Relaxed structures: W4S5Se3

The S and Se atoms of W4S5Se3 were arranged in different patterns on the sites that they share. All patterns used one cell of 12 atoms with 8 of these sites, and the atoms and the lattice relaxed.

W4S5Se3 (Cm), Cm order with 50% unlike pairs, relaxed in r2SCAN+D3(BJ) (VASP):
{"group": "Cm", "cell": {"a": 25.955, "b": 3.217, "c": 5.566, "beta": 102.02}, "sites": [["S", "2a", 0.0618, 0.5, 0.8912], ["S", "2a", 0.0631, 0, 0.3943], ["S", "2a", 0.1839, 0.5, 0.0111], ["S", "2a", 0.3146, 0.5, 0.488], ["S", "2a", 0.4369, 0.5, 0.6072], ["Se", "2a", 0.1904, 0, 0.5165], ["Se", "2a", 0.3093, 0, 0.9826], ["Se", "2a", 0.4423, 0, 0.1112], ["W", "2a", 0.123, 0.5, 0.2822], ["W", "2a", 0.1232, 0, 0.7879], ["W", "2a", 0.3757, 0, 0.7085], ["W", "2a", 0.3758, 0.5, 0.2193]]}

W4S5Se3 (Cm), Cm order with 50% unlike pairs, relaxed in PBE+D3(BJ) (VASP):
{"group": "Cm", "cell": {"a": 25.414, "b": 3.201, "c": 5.536, "beta": 102.19}, "sites": [["S", "2a", 0.06, 0.5, 0.8891], ["S", "2a", 0.0612, 0, 0.3926], ["S", "2a", 0.1858, 0.5, 0.013], ["S", "2a", 0.3127, 0.5, 0.4862], ["S", "2a", 0.4388, 0.5, 0.6091], ["Se", "2a", 0.1926, 0, 0.5182], ["Se", "2a", 0.3069, 0, 0.9807], ["Se", "2a", 0.4445, 0, 0.1134], ["W", "2a", 0.123, 0.5, 0.2821], ["W", "2a", 0.1232, 0, 0.7877], ["W", "2a", 0.3756, 0, 0.7088], ["W", "2a", 0.3757, 0.5, 0.2191]]}

W4S5Se3 (Cm), Cm order with 40% unlike pairs, relaxed in r2SCAN+D3(BJ) (VASP):
{"group": "Cm", "cell": {"a": 25.924, "b": 3.216, "c": 5.569, "beta": 102.39}, "sites": [["S", "2a", 0.0645, 0.5, 0.225], ["S", "2a", 0.0646, 0, 0.7242], ["S", "2a", 0.3158, 0.5, 0.1417], ["S", "2a", 0.317, 0, 0.6438], ["S", "2a", 0.4382, 0.5, 0.2644], ["Se", "2a", 0.1924, 0, 0.8523], ["Se", "2a", 0.1925, 0.5, 0.3524], ["Se", "2a", 0.4446, 0, 0.7709], ["W", "2a", 0.125, 0.5, 0.9518], ["W", "2a", 0.1251, 0, 0.4515], ["W", "2a", 0.3772, 0.5, 0.534], ["W", "2a", 0.3772, 0, 0.0396]]}

W4S5Se3 (Cm), Cm order with 35% unlike pairs, relaxed in r2SCAN+D3(BJ) (VASP):
{"group": "Cm", "cell": {"a": 25.958, "b": 3.216, "c": 5.568, "beta": 102.37}, "sites": [["S", "2a", 0.0658, 0.5, 0.2259], ["S", "2a", 0.3173, 0.5, 0.1438], ["S", "2a", 0.3174, 0, 0.6437], ["S", "2a", 0.4392, 0, 0.766], ["S", "2a", 0.4393, 0.5, 0.2651], ["Se", "2a", 0.0593, 0, 0.7192], ["Se", "2a", 0.1927, 0, 0.8522], ["Se", "2a", 0.1939, 0.5, 0.3542], ["W", "2a", 0.1262, 0.5, 0.9557], ["W", "2a", 0.1262, 0, 0.45], ["W", "2a", 0.3783, 0, 0.0381], ["W", "2a", 0.3783, 0.5, 0.5379]]}

W4S5Se3 (Cm), Cm order with 25% unlike pairs, relaxed in r2SCAN+D3(BJ) (VASP):
{"group": "Cm", "cell": {"a": 25.959, "b": 3.217, "c": 5.569, "beta": 102.38}, "sites": [["S", "2a", 0.0575, 0, 0.3834], ["S", "2a", 0.0587, 0.5, 0.8854], ["S", "2a", 0.1797, 0, 0.506], ["S", "2a", 0.4372, 0, 0.0971], ["S", "2a", 0.4372, 0.5, 0.597], ["Se", "2a", 0.186, 0.5, 0.0124], ["Se", "2a", 0.3094, 0.5, 0.4699], ["Se", "2a", 0.3095, 0, 0.9689], ["W", "2a", 0.1188, 0, 0.7756], ["W", "2a", 0.1188, 0.5, 0.2813], ["W", "2a", 0.3767, 0.5, 0.2034], ["W", "2a", 0.3768, 0, 0.7032]]}
